Tetragonal LaFe2Sn2 from first principles

This crystal was derived from LaMn2Si2 (I4/mmm) by replacing Mn by Fe, then replacing Si by Sn.

We optimised the atoms and lattice with plane-wave r2SCAN in our DFT code, keeping the symmetry. For comparison we relaxed it with PBEsol (our DFT code) and the machine-learned potential PET-OMat-S.

Computing times, on virtual CPUs of a shared AMD EPYC server
Method | k-points | One run
r2SCAN (our DFT code) | 9×9×9 | 98 s on 1 CPU
r2SCAN (VASP) | 9×9×9 | not given
PBEsol (our DFT code) | 9×9×9 | 49 s on 1 CPU
r2SCAN+SOC (VASP) | 9×9×9 | not given
TPSS (VASP) | 9×9×9 | not given
HSE06 (our DFT code) | 7×7×7 | 57 s on 8 CPUs
HSE12s (our DFT code) | 7×7×7 | 62 s on 8 CPUs
PET-OMat-S | n/a | under 1 s on 1 CPU
PBEsol+DMFT (w2dynamics) | 10×10×10 | not given
One run is the wall time to compute the 5-atom cell from scratch, at fixed geometry with those k-points, plus any analysis of its bands, orbitals and charges, which differs between methods. DMFT's k-points and times are for primitive cells, which can have fewer atoms, and one run covers its bands and all the iterations of its loop.

A machine-learned potential finds that this structure, once disturbed, distorts and gains at least 77 meV per atom. r2SCAN tends to overstate a metal's moments. The density of states is a broadened average over interpolated bands, and can be 20% or more from the value at the Fermi level itself. Bulk LaFe2Sn2 was computed with parallel spins. At its relaxed geometry under PBEsol, the lower of two antiparallel starts ends within 15 meV per magnetic atom, so the true order is left open.

data_LaFe2Sn2
_symmetry_space_group_name_H-M 'I4/mmm'
_symmetry_Int_Tables_number 139
_cell_length_a 4.313
_cell_length_b 4.313
_cell_length_c 11.886
_cell_angle_alpha 90
_cell_angle_beta 90
_cell_angle_gamma 90
loop_
_atom_site_label
_atom_site_fract_x
_atom_site_fract_y
_atom_site_fract_z
Sn1 0 0 0.3783
Fe1 0 0.5 0.25
La1 0 0 0

At 0 K, r2SCAN finds it unstable, with imaginary vibration at the zone centre (down to 50i cm⁻¹), though the hybrid HSE12s in our DFT code finds no imaginary vibration at the zone centre.

Formation energy (eV/atom): r2SCAN gives −0.217, PBEsol gives −0.189, PET-OMat-S gives −0.174
Spin moment per atom (μB): r2SCAN gives 1.13, PBEsol gives 0.99
Volume per atom (Å³): r2SCAN gives 22.11, PBEsol gives 20.97, PET-OMat-S gives 22.07
Density of states at E_F (states/eV per atom): r2SCAN gives 0.58, PBEsol gives 0.84

It has no band gap in r2SCAN, and the states at the Fermi level are mainly Fe d. LDA in the program GPAW disagrees on the density of states at E_F, giving 1.48 states/eV per atom. Dynamical mean-field theory (PBEsol+DMFT in w2dynamics; U = 6.6 eV and J = 0.82 eV on Fe d; no 4f states) describes the paramagnet at 600 K. Such results depend on U and J. The paramagnet is a metal whose carriers scatter strongly off the large moments of Fe, so no mass enhancement is given. It has unscreened d moments of up to 2.3 μB.